Relaxed structures: MgCu2SiSTe3

In MgCu2SiSTe3, a fraction x of the Cu atoms was replaced by Li. Every composition used one cell of 8 atoms with 2 of these sites, and the atoms and the lattice relaxed.

MgCu2SiSTe3 (Cm), relaxed in PBEsol (GPAW):
{"group": "Cm", "cell": {"a": 8.39, "b": 8.374, "c": 6.939, "beta": 125.94}, "sites": [["Cu", "4b", 0.001, 0.2257, 0.0008], ["Mg", "2a", 0.0461, 0.5, 0.557], ["S", "2a", 0.4095, 0.5, 0.7781], ["Si", "2a", 0.4942, 0.5, 0.533], ["Te", "2a", 0.3687, 0, 0.7993], ["Te", "4b", 0.3734, 0.2629, 0.2554]]}

MgCu2SiSTe3 (Cm), relaxed in LDA (VASP):
{"group": "Cm", "cell": {"a": 8.317, "b": 8.297, "c": 6.889, "beta": 125.87}, "sites": [["Cu", "4b", 0.0004, 0.2251, 0.0002], ["Mg", "2a", 0.0468, 0.5, 0.5571], ["S", "2a", 0.4099, 0.5, 0.7802], ["Si", "2a", 0.4939, 0.5, 0.5335], ["Te", "2a", 0.3703, 0, 0.7998], ["Te", "4b", 0.3728, 0.2618, 0.2544]]}

MgCu2SiSTe3 (Cm), relaxed in BEEF-vdW (VASP):
{"group": "Cm", "cell": {"a": 8.506, "b": 8.555, "c": 7.112, "beta": 125.54}, "sites": [["Cu", "4b", 0.0015, 0.2236, 0.0012], ["Mg", "2a", 0.0419, 0.5, 0.551], ["S", "2a", 0.4043, 0.5, 0.7687], ["Si", "2a", 0.4955, 0.5, 0.5352], ["Te", "2a", 0.3678, 0, 0.797], ["Te", "4b", 0.3774, 0.2647, 0.2628]]}

MgCu2SiSTe3 (Cm), relaxed in PBE0 (VASP):
{"group": "Cm", "cell": {"a": 8.406, "b": 8.461, "c": 7.015, "beta": 125.56}, "sites": [["Cu", "4b", 0.0012, 0.2247, 0.0011], ["Mg", "2a", 0.0421, 0.5, 0.5511], ["S", "2a", 0.4055, 0.5, 0.7682], ["Si", "2a", 0.4961, 0.5, 0.5346], ["Te", "2a", 0.366, 0, 0.7955], ["Te", "4b", 0.3776, 0.2657, 0.2641]]}

MgLiCuSiSTe3 (P1), relaxed in LDA (VASP):
8
Lattice="4.1478 -4.2267 0.0564 4.1618 4.2402 -0.0575 -4.0425 -0.0843 5.6759" pbc="T T T"
Li 4.114 -2.41 0.072
Te 4.451 0.064 1.09
S -0.118 -0.122 1.344
Si -1.85 -0.02 2.639
Mg 2.035 -0.031 2.557
Te 2.142 2.249 4.131
Te 2.209 -2.248 4.218
Cu 0.1 2.242 5.629

MgLiCuSiSTe3 (P1), relaxed in BEEF-vdW (VASP):
8
Lattice="4.237 -4.3156 0.0473 4.2385 4.3168 -0.0439 -4.12 -0.0614 5.9077" pbc="T T T"
Li 4.213 -2.475 0.039
Te 4.536 0.036 1.185
S -0.134 -0.077 1.435
Si -1.89 -0.011 2.74
Mg 2.062 -0.022 2.687
Te 2.255 -2.305 4.343
Te 2.205 2.308 4.279
Cu 0.108 2.317 5.872

MgLiCuSiSTe3 (P1), relaxed in r2SCAN (GPAW):
8
Lattice="4.2021 -4.2794 0.0515 4.2113 4.2881 -0.0513 -4.092 -0.0734 5.8231" pbc="T T T"
Li 4.179 -2.429 0.052
Te 4.503 0.069 1.174
S -0.138 -0.113 1.406
Mg 2.043 -0.03 2.641
Si -1.882 -0.018 2.706
Te 2.169 2.29 4.209
Te 2.261 -2.291 4.286
Cu 0.114 2.272 5.774

MgLiCuSiSTe3 (P1), relaxed in PBE0 (VASP):
8
Lattice="4.1848 -4.2739 0.0526 4.1908 4.2797 -0.0441 -4.068 -0.0675 5.8393" pbc="T T T"
Li 4.158 -2.43 0.054
Te 4.493 0.046 1.185
S -0.137 -0.09 1.425
Si -1.871 -0.016 2.71
Mg 2.041 -0.027 2.66
Te 2.178 2.293 4.215
Te 2.237 -2.296 4.286
Cu 0.112 2.282 5.801

MgLi2SiSTe3 (Cm), relaxed in LDA (VASP):
{"group": "Cm", "cell": {"a": 8.251, "b": 8.524, "c": 7.104, "beta": 123.77}, "sites": [["Li", "4b", 0.0055, 0.2176, 0.996], ["Mg", "2a", 0.0285, 0.5, 0.5433], ["S", "2a", 0.3888, 0.5, 0.7504], ["Si", "2a", 0.4968, 0.5, 0.5359], ["Te", "2a", 0.3643, 0, 0.8047], ["Te", "4b", 0.389, 0.2684, 0.2767]]}

MgLi2SiSTe3 (Cm), relaxed in HSE06 (VASP):
{"group": "Cm", "cell": {"a": 8.338, "b": 8.6, "c": 7.265, "beta": 123.33}, "sites": [["Li", "4b", 0.0037, 0.2185, 0.9979], ["Mg", "2a", 0.031, 0.5, 0.5407], ["S", "2a", 0.3908, 0.5, 0.7464], ["Si", "2a", 0.4982, 0.5, 0.5365], ["Te", "2a", 0.3601, 0, 0.7932], ["Te", "4b", 0.3899, 0.2701, 0.2836]]}
